Relaxed structures: Al4AsP3

Biaxial strain was applied to Al4AsP3 in the (111) plane. Positive strain is tensile. The atoms and the rest of the lattice relaxed, so that the only stress is the imposed one.

Al4AsP3 (P-43m), -0.75% biaxial strain in the (111) plane, relaxed in PBEsol (GPAW):
{"group": "R3m", "cell": {"a": 7.758, "c": 9.614}, "sites": [["Al", "3a", 0, 0, 0.9961], ["Al", "9b", 0.1695, 0.339, 0.3354], ["As", "3a", 0, 0, 0.2492], ["P", "9b", 0.0001, 0.5001, 0.2495]]}

Al4AsP3 (P-43m), +0.75% biaxial strain in the (111) plane, relaxed in PBEsol (GPAW):
{"group": "R3m", "cell": {"a": 7.875, "c": 9.533}, "sites": [["Al", "3a", 0, 0, 0.0047], ["Al", "9b", 0.0058, 0.5029, 0.9992], ["As", "3a", 0, 0, 0.7492], ["P", "9b", 0.0001, 0.5001, 0.7495]]}

Al4AsP3 (P-43m), +1.5% biaxial strain in the (111) plane, relaxed in PBEsol (GPAW):
{"group": "R3m", "cell": {"a": 7.934, "c": 9.494}, "sites": [["Al", "3a", 0, 0, 0.0051], ["Al", "9b", 0.0058, 0.5029, 0.9998], ["As", "3a", 0, 0, 0.7485], ["P", "9b", 0.0002, 0.5001, 0.749]]}

Al4AsP3 (P-43m), +1.5% biaxial strain in the (111) plane, other dimensions held, relaxed in PBEsol (GPAW):
{"group": "R3m", "cell": {"a": 7.934, "c": 9.573}, "sites": [["Al", "3a", 0, 0, 0.0048], ["Al", "9b", 0.0057, 0.5029, 0.9994], ["As", "3a", 0, 0, 0.7491], ["P", "9b", 0.0001, 0.5001, 0.7494]]}
